Relaxed structures: Mo3Ru3AgAl

Shear strain was applied to Mo3Ru3AgAl between [010] and [001]. The strain is the decrease of the right angle between them, in hundredths of a radian. Indices refer to the conventional cell of the ordered crystal (Pmm2). Only the atoms relaxed in the strained cells.

Mo3Ru3AgAl (Pmm2), relaxed in PBEsol (our DFT code):
{"group": "Pmm2", "cell": {"a": 4.868, "b": 4.97, "c": 4.845}, "sites": [["Ag", "1a", 0, 0, 0.9867], ["Al", "1d", 0.5, 0.5, 0.5277], ["Mo", "1b", 0, 0.5, 0.2323], ["Mo", "2e", 0.2574, 0, 0.4914], ["Ru", "1b", 0, 0.5, 0.72], ["Ru", "2h", 0.5, 0.2552, 0.0253]]}

Mo3Ru3AgAl (Pmm2), relaxed in SOGGA (VASP):
{"group": "Pmm2", "cell": {"a": 4.857, "b": 4.951, "c": 4.835}, "sites": [["Ag", "1a", 0, 0, 0.9879], ["Al", "1d", 0.5, 0.5, 0.5257], ["Mo", "1b", 0, 0.5, 0.233], ["Mo", "2e", 0.2557, 0, 0.4924], ["Ru", "1b", 0, 0.5, 0.7228], ["Ru", "2h", 0.5, 0.2545, 0.023]]}

Mo3Ru3AgAl (Pmm2), relaxed in r2SCAN+rVV10 (our DFT code):
{"group": "Pmm2", "cell": {"a": 4.878, "b": 4.983, "c": 4.86}, "sites": [["Ag", "1a", 0, 0, 0.986], ["Al", "1d", 0.5, 0.5, 0.5285], ["Mo", "1b", 0, 0.5, 0.2329], ["Mo", "2e", 0.2584, 0, 0.4914], ["Ru", "1b", 0, 0.5, 0.7192], ["Ru", "2h", 0.5, 0.2557, 0.0253]]}

Mo3Ru3AgAl (Pmm2), relaxed in HSE06 (our DFT code):
{"group": "Pmm2", "cell": {"a": 4.844, "b": 4.955, "c": 4.886}, "sites": [["Ag", "1a", 0, 0, 0.9825], ["Al", "1d", 0.5, 0.5, 0.5349], ["Mo", "1b", 0, 0.5, 0.2316], ["Mo", "2e", 0.2557, 0, 0.4885], ["Ru", "1b", 0, 0.5, 0.713], ["Ru", "2h", 0.5, 0.257, 0.0305]]}

Mo3Ru3AgAl (Pmm2), +1.5% shear strain between [010] and [001], relaxed in r2SCAN (our DFT code):
{"group": "Pm", "cell": {"a": 4.873, "b": 4.89, "c": 4.999, "beta": 90.86}, "sites": [["Ag", "1a", 0.0151, 0, 0.0006], ["Al", "1b", 0.4705, 0.5, 0.4997], ["Mo", "1a", 0.7672, 0, 0.498], ["Mo", "2c", 0.5096, 0.2591, 0.9997], ["Ru", "1a", 0.282, 0, 0.5021], ["Ru", "1b", 0.9704, 0.5, 0.2561], ["Ru", "1b", 0.9758, 0.5, 0.7441]]}

Mo3Ru3AgAl (Pmm2), +1.5% shear strain between [010] and [001], relaxed in PBEsol (our DFT code):
{"group": "Pm", "cell": {"a": 4.845, "b": 4.868, "c": 4.971, "beta": 90.86}, "sites": [["Ag", "1a", 0.0134, 0, 0.0006], ["Al", "1b", 0.4723, 0.5, 0.4996], ["Mo", "1a", 0.7677, 0, 0.498], ["Mo", "2c", 0.5086, 0.2574, 0.9996], ["Ru", "1a", 0.28, 0, 0.5021], ["Ru", "1b", 0.9721, 0.5, 0.2555], ["Ru", "1b", 0.9774, 0.5, 0.745]]}

Mo3Ru3AgAl (Pmm2), +1.5% shear strain between [010] and [001], relaxed in SOGGA (VASP):
{"group": "Pm", "cell": {"a": 4.835, "b": 4.857, "c": 4.951, "beta": 90.86}, "sites": [["Ag", "1a", 0.0122, 0, 0.0005], ["Al", "1b", 0.4743, 0.5, 0.4997], ["Mo", "1a", 0.767, 0, 0.4981], ["Mo", "2c", 0.5077, 0.2557, 0.9997], ["Ru", "1a", 0.2772, 0, 0.502], ["Ru", "1b", 0.9748, 0.5, 0.2547], ["Ru", "1b", 0.9792, 0.5, 0.7456]]}

Mo3Ru3AgAl (Pmm2), +1.5% shear strain between [010] and [001], relaxed in r2SCAN+rVV10 (our DFT code):
{"group": "Pm", "cell": {"a": 4.86, "b": 4.877, "c": 4.983, "beta": 90.86}, "sites": [["Ag", "1a", 0.0141, 0, 0.0005], ["Al", "1b", 0.4715, 0.5, 0.4998], ["Mo", "1a", 0.767, 0, 0.498], ["Mo", "2c", 0.5087, 0.2585, 0.9998], ["Ru", "1a", 0.2808, 0, 0.502], ["Ru", "1b", 0.9722, 0.5, 0.2558], ["Ru", "1b", 0.9771, 0.5, 0.7444]]}

Mo3Ru3AgAl (Pmm2), +1.5% shear strain between [010] and [001], relaxed in HSE06 (our DFT code):
{"group": "Pm", "cell": {"a": 4.89, "b": 4.843, "c": 4.952, "beta": 90.86}, "sites": [["Ag", "1a", 0.9819, 0, 0.9997], ["Al", "1b", 0.5354, 0.5, 0.4999], ["Mo", "1a", 0.2321, 0, 0.503], ["Mo", "2c", 0.4879, 0.2557, 0.9999], ["Ru", "1a", 0.7131, 0, 0.4964], ["Ru", "1b", 0.0275, 0.5, 0.2576], ["Ru", "1b", 0.0343, 0.5, 0.7437]]}

Mo3Ru3AgAl (Pmm2), +3% shear strain between [010] and [001], relaxed in r2SCAN (our DFT code):
{"group": "Pm", "cell": {"a": 4.873, "b": 4.89, "c": 4.999, "beta": 91.72}, "sites": [["Ag", "1a", 0.0153, 0, 0.0011], ["Al", "1b", 0.4703, 0.5, 0.4994], ["Mo", "1a", 0.7669, 0, 0.4959], ["Mo", "2c", 0.5098, 0.2592, 0.9993], ["Ru", "1a", 0.2819, 0, 0.5044], ["Ru", "1b", 0.9674, 0.5, 0.2563], ["Ru", "1b", 0.9785, 0.5, 0.7443]]}

Mo3Ru3AgAl (Pmm2), +3% shear strain between [010] and [001], relaxed in PBEsol (our DFT code):
{"group": "Pm", "cell": {"a": 4.846, "b": 4.868, "c": 4.971, "beta": 91.72}, "sites": [["Ag", "1a", 0.0135, 0, 0.0013], ["Al", "1b", 0.4724, 0.5, 0.4991], ["Mo", "1a", 0.7673, 0, 0.4958], ["Mo", "2c", 0.5088, 0.2575, 0.9991], ["Ru", "1a", 0.2797, 0, 0.5045], ["Ru", "1b", 0.9692, 0.5, 0.2558], ["Ru", "1b", 0.9803, 0.5, 0.7453]]}

Mo3Ru3AgAl (Pmm2), +3% shear strain between [010] and [001], relaxed in SOGGA (VASP):
{"group": "Pm", "cell": {"a": 4.835, "b": 4.857, "c": 4.951, "beta": 91.72}, "sites": [["Ag", "1a", 0.0124, 0, 0.001], ["Al", "1b", 0.4743, 0.5, 0.4994], ["Mo", "1a", 0.7668, 0, 0.4961], ["Mo", "2c", 0.5079, 0.2559, 0.9994], ["Ru", "1a", 0.2771, 0, 0.504], ["Ru", "1b", 0.9722, 0.5, 0.255], ["Ru", "1b", 0.9815, 0.5, 0.7458]]}

Mo3Ru3AgAl (Pmm2), +3% shear strain between [010] and [001], relaxed in r2SCAN+rVV10 (our DFT code):
{"group": "Pm", "cell": {"a": 4.86, "b": 4.877, "c": 4.983, "beta": 91.72}, "sites": [["Ag", "1a", 0.0144, 0, 0.001], ["Al", "1b", 0.4715, 0.5, 0.4995], ["Mo", "1a", 0.7667, 0, 0.496], ["Mo", "2c", 0.5089, 0.2587, 0.9994], ["Ru", "1a", 0.2806, 0, 0.5041], ["Ru", "1b", 0.9692, 0.5, 0.256], ["Ru", "1b", 0.9797, 0.5, 0.7445]]}

Mo3Ru3AgAl (Pmm2), +3% shear strain between [010] and [001], relaxed in HSE06 (our DFT code):
{"group": "Pm", "cell": {"a": 4.891, "b": 4.843, "c": 4.952, "beta": 91.72}, "sites": [["Ag", "1a", 0.9807, 0, 0.9988], ["Al", "1b", 0.5355, 0.5, 0.5005], ["Mo", "1a", 0.2332, 0, 0.5052], ["Mo", "2c", 0.4867, 0.2567, 0.0006], ["Ru", "1a", 0.7139, 0, 0.4936], ["Ru", "1b", 0.0238, 0.5, 0.2575], ["Ru", "1b", 0.0397, 0.5, 0.7432]]}

Mo3Ru3AgAl (Pmm2), +4.5% shear strain between [010] and [001], relaxed in r2SCAN (our DFT code):
{"group": "Pm", "cell": {"a": 4.874, "b": 4.89, "c": 5.0, "beta": 92.58}, "sites": [["Ag", "1a", 0.0158, 0, 0.0018], ["Al", "1b", 0.4703, 0.5, 0.499], ["Mo", "1a", 0.7664, 0, 0.4937], ["Mo", "2c", 0.5103, 0.2594, 0.9988], ["Ru", "1a", 0.2816, 0, 0.5066], ["Ru", "1b", 0.9636, 0.5, 0.2567], ["Ru", "1b", 0.9817, 0.5, 0.7445]]}

Mo3Ru3AgAl (Pmm2), +4.5% shear strain between [010] and [001], relaxed in PBEsol (our DFT code):
{"group": "Pm", "cell": {"a": 4.847, "b": 4.868, "c": 4.972, "beta": 92.58}, "sites": [["Ag", "1a", 0.0139, 0, 0.0019], ["Al", "1b", 0.4724, 0.5, 0.4987], ["Mo", "1a", 0.767, 0, 0.4938], ["Mo", "2c", 0.5091, 0.2577, 0.9986], ["Ru", "1a", 0.2795, 0, 0.5066], ["Ru", "1b", 0.9659, 0.5, 0.2562], ["Ru", "1b", 0.9832, 0.5, 0.7457]]}

Mo3Ru3AgAl (Pmm2), +4.5% shear strain between [010] and [001], relaxed in SOGGA (VASP):
{"group": "Pm", "cell": {"a": 4.836, "b": 4.857, "c": 4.952, "beta": 92.58}, "sites": [["Ag", "1a", 0.0127, 0, 0.0016], ["Al", "1b", 0.4742, 0.5, 0.4989], ["Mo", "1a", 0.7664, 0, 0.494], ["Mo", "2c", 0.5082, 0.2561, 0.9989], ["Ru", "1a", 0.2769, 0, 0.5062], ["Ru", "1b", 0.9693, 0.5, 0.2554], ["Ru", "1b", 0.984, 0.5, 0.746]]}

Mo3Ru3AgAl (Pmm2), +4.5% shear strain between [010] and [001], relaxed in r2SCAN+rVV10 (our DFT code):
{"group": "Pm", "cell": {"a": 4.861, "b": 4.877, "c": 4.984, "beta": 92.58}, "sites": [["Ag", "1a", 0.0149, 0, 0.0016], ["Al", "1b", 0.4714, 0.5, 0.4991], ["Mo", "1a", 0.7663, 0, 0.4938], ["Mo", "2c", 0.5094, 0.2589, 0.999], ["Ru", "1a", 0.2803, 0, 0.5063], ["Ru", "1b", 0.9655, 0.5, 0.2564], ["Ru", "1b", 0.9828, 0.5, 0.7448]]}

Mo3Ru3AgAl (Pmm2), +4.5% shear strain between [010] and [001], relaxed in HSE06 (our DFT code) (doubtful: this method may have relaxed the cell to another structure than the given one):
{"group": "Pm", "cell": {"a": 4.891, "b": 4.843, "c": 4.953, "beta": 92.58}, "sites": [["Ag", "1a", 0.9789, 0, 0.9965], ["Al", "1b", 0.5342, 0.5, 0.5028], ["Mo", "1a", 0.2349, 0, 0.5091], ["Mo", "2c", 0.4854, 0.2596, 0.0026], ["Ru", "1a", 0.7151, 0, 0.4952], ["Ru", "1b", 0.0737, 0.5, 0.7401], ["Ru", "1b", 0.9924, 0.5, 0.2512]]}
